Relaxed structures: La5LiS8

In La5LiS8, a fraction x of the La atoms was replaced by Y. Every composition used one cell of 14 atoms with 5 of these sites, and the atoms and the lattice relaxed.

La5LiS8 (I-4), relaxed in r2SCAN+SOC (our DFT code):
{"group": "I-4", "cell": {"a": 8.698, "c": 8.776}, "sites": [["La", "2d", 0, 0.5, 0.75], ["La", "8g", 0.1314, 0.7482, 0.37], ["Li", "2a", 0, 0, 0], ["S", "8g", 0.0697, 0.6811, 0.0474], ["S", "8g", 0.0758, 0.8188, 0.6867]]}

La5LiS8 (I-4), relaxed in mBEEF (VASP):
{"group": "I-4", "cell": {"a": 8.717, "c": 8.794}, "sites": [["La", "2d", 0, 0.5, 0.75], ["La", "8g", 0.1354, 0.7471, 0.3699], ["Li", "2a", 0, 0, 0], ["S", "8g", 0.0658, 0.6865, 0.0508], ["S", "8g", 0.073, 0.8139, 0.6817]]}

La5LiS8 (I-4), relaxed in HSE06 (VASP):
{"group": "I-4", "cell": {"a": 8.653, "c": 8.726}, "sites": [["La", "2d", 0, 0.5, 0.75], ["La", "8g", 0.1311, 0.7481, 0.3703], ["Li", "2a", 0, 0, 0], ["S", "8g", 0.0708, 0.68, 0.0467], ["S", "8g", 0.0764, 0.8196, 0.6877]]}

La4YLiS8 (I-4), relaxed in PBEsol (our DFT code):
{"group": "I-4", "cell": {"a": 8.467, "c": 8.564}, "sites": [["La", "8g", 0.1298, 0.7481, 0.3703], ["Li", "2a", 0, 0, 0], ["S", "8g", 0.0726, 0.677, 0.041], ["S", "8g", 0.0748, 0.8144, 0.6936], ["Y", "2d", 0, 0.5, 0.75]]}

La4YLiS8 (I-4), relaxed in HSE06 (VASP):
{"group": "I-4", "cell": {"a": 8.565, "c": 8.676}, "sites": [["La", "8g", 0.1325, 0.7471, 0.371], ["Li", "2a", 0, 0, 0], ["S", "8g", 0.0716, 0.6794, 0.0446], ["S", "8g", 0.0725, 0.8107, 0.6906], ["Y", "2d", 0, 0.5, 0.75]]}

La2Y3LiS8 (P1), relaxed in PBEsol (our DFT code):
14
Lattice="-4.1768 4.1708 4.1843 4.2089 -4.1546 4.2 4.151 4.129 -4.1683" pbc="T T T"
S 2.701 3.527 -1.527
Y 5.239 2.018 -1.095
S 2.716 0.571 -0.398
Li 0.045 0.042 0.28
S 0.617 5.685 0.388
Y 2.076 3.078 1.09
S 4.811 2.655 1.519
La 4.186 -0.016 2.101
S 1.436 0.619 2.554
Y -1.083 2.107 3.109
S 1.502 3.574 3.726
S 3.639 -1.537 4.643
La 2.107 1.071 5.273
S -0.707 1.469 5.745

La2Y3LiS8 (P1), relaxed in r2SCAN+SOC (our DFT code):
14
Lattice="-4.2966 4.2787 4.2239 4.368 -4.2625 4.2786 4.1906 4.1564 -4.2078" pbc="T T T"
S 2.666 3.611 -1.511
Y 5.344 1.959 -1.126
S 2.77 0.547 -0.429
Li 0.089 0.048 0.418
S 0.509 5.882 0.399
Y 2.135 3.049 1.118
S 4.897 2.627 1.489
La 4.303 -0.06 2.157
S 1.54 0.552 2.622
Y -1.146 2.183 3.151
S 1.502 3.615 3.741
S 3.835 -1.622 4.773
La 2.148 1.083 5.352
S -0.722 1.513 5.775

La2Y3LiS8 (P1), relaxed in HSE06 (VASP):
14
Lattice="-4.258 4.2411 4.2106 4.3218 -4.2244 4.2574 4.1793 4.1458 -4.1941" pbc="T T T"
S 2.672 3.583 -1.519
Y 5.309 1.973 -1.115
S 2.747 0.552 -0.42
Li 0.12 0.049 0.414
S 0.544 5.815 0.398
Y 2.113 3.069 1.106
S 4.865 2.634 1.489
La 4.267 -0.042 2.136
S 1.51 0.567 2.606
Y -1.12 2.159 3.139
S 1.494 3.594 3.733
S 3.778 -1.592 4.738
La 2.14 1.075 5.328
S -0.713 1.503 5.761

LaY4LiS8 (I-4), relaxed in PBEsol (our DFT code):
{"group": "I-4", "cell": {"a": 8.241, "c": 8.304}, "sites": [["La", "2d", 0, 0.5, 0.75], ["Li", "2a", 0, 0, 0], ["S", "8g", 0.0702, 0.6822, 0.0524], ["S", "8g", 0.0782, 0.8263, 0.6847], ["Y", "8g", 0.1279, 0.748, 0.3702]]}

LaY4LiS8 (I-4), relaxed in HSE06 (VASP):
{"group": "I-4", "cell": {"a": 8.336, "c": 8.394}, "sites": [["La", "2d", 0, 0.5, 0.75], ["Li", "2a", 0, 0, 0], ["S", "8g", 0.0666, 0.6847, 0.0549], ["S", "8g", 0.076, 0.8233, 0.6808], ["Y", "8g", 0.1271, 0.7481, 0.3695]]}

Y5LiS8 (I-4), relaxed in PBEsol (our DFT code):
{"group": "I-4", "cell": {"a": 8.155, "c": 8.224}, "sites": [["Li", "2a", 0, 0, 0], ["S", "8g", 0.0717, 0.6807, 0.0487], ["S", "8g", 0.074, 0.8191, 0.6882], ["Y", "2d", 0, 0.5, 0.75], ["Y", "8g", 0.1292, 0.747, 0.371]]}

Y5LiS8 (I-4), relaxed in r2SCAN+SOC (our DFT code):
{"group": "I-4", "cell": {"a": 8.294, "c": 8.351}, "sites": [["Li", "2a", 0, 0, 0], ["S", "8g", 0.0685, 0.6844, 0.053], ["S", "8g", 0.0706, 0.8144, 0.6836], ["Y", "2d", 0, 0.5, 0.75], ["Y", "8g", 0.1327, 0.7463, 0.3707]]}

Y5LiS8 (I-4), relaxed in HSE06 (VASP):
{"group": "I-4", "cell": {"a": 8.253, "c": 8.309}, "sites": [["Li", "2a", 0, 0, 0], ["S", "8g", 0.0693, 0.6836, 0.0523], ["S", "8g", 0.071, 0.8152, 0.6844], ["Y", "2d", 0, 0.5, 0.75], ["Y", "8g", 0.1323, 0.7462, 0.371]]}
